Computed properties of FeRu3 (Pmm2)

FeRu3 was derived from CrRu3 (Pmm2) by replacing Cr by Fe.

Method
Structure relaxed by r2SCAN in the program VASP. Also run on that structure: the hybrid HSE06 (VASP). Relaxed separately: PBEsol (VASP).

Computing times, on virtual CPUs of a shared Intel Xeon server
Method | k-points | One run
r2SCAN (VASP) | 14×9×8 | not given
r2SCAN (GPAW) | 14×9×8 | 2.2 min on 6 CPUs
PBEsol (VASP) | 14×9×8 | not given
revTPSS (VASP) | 14×9×8 | not given
MS-PBEl (VASP) | 14×9×8 | not given
HSE06 (VASP) | 12×8×8 | not given
HSE03 (VASP) | 12×8×8 | not given
RPA@r2SCAN (VASP) | n/a | not given
One run is the wall time to compute the 4-atom cell from scratch, at fixed geometry with those k-points, plus any analysis of its bands, orbitals and charges, which differs between methods. HSE06 (VASP) takes its exact exchange from every second k-point along each axis. HSE03 (VASP) takes its exact exchange from every second k-point along each axis. The RPA's time for a cell covers about twenty starts of its program, on the primitive cell and several k-meshes, which count as one run.

The properties listed below are for a state with no moment on Fe. HSE06 tends to make a metal's bands too wide and its moments too large, so a GGA is often nearer to measurement. The density of states is a broadened average over interpolated bands, and can be 20% or more from the value at the Fermi level itself.

Structure
{"space_group": "Pmm2 (No. 25)", "abc_angstrom": [2.668, 4.165, 4.592], "angles": [90, 90, 90], "sites": [["Fe", "1a", 0, 0, 0.9956], ["Ru", "1b", 0, 0.5, 0.3224], ["Ru", "1c", 0.5, 0, 0.5007], ["Ru", "1d", 0.5, 0.5, 0.8412]]}

Stability
At 0 K, PBEsol finds no imaginary vibration at the zone centre. In r2SCAN it is unstable against its elements. The RPA's numerical error is about 5 meV per atom in a crystal with a clear gap and 15 in one without, or at times three times that, so it doesn't resolve smaller differences. Its formation energies count from magnetic elements whose own energies can be 0.1 to 0.2 eV per atom off. In RPA@r2SCAN (VASP), at the r2SCAN geometry, this crystal's formation energy from the elements is 0.062 eV/atom.

Properties
Property | Method and value
Formation energy (eV/atom) | r2SCAN gives 0.215, PBEsol gives 0.043
Volume per atom (Å³) | r2SCAN gives 12.75, PBEsol gives 12.56
Bulk modulus (GPa) | PBEsol gives 338
Density of states at E_F (states/eV per atom) | r2SCAN gives 0.92, HSE06 gives 0.58, PBEsol gives 0.92
Shear modulus (GPa) | PBEsol gives 198
Debye temperature from elasticity (K) | PBEsol gives 581

It has no band gap in r2SCAN, and the states at the Fermi level are mainly Ru d and Fe d. It has none in HSE06 or HSE03 either. The machine-learned potential MACE-MPA-0 disagrees on the bulk modulus, giving 248 GPa.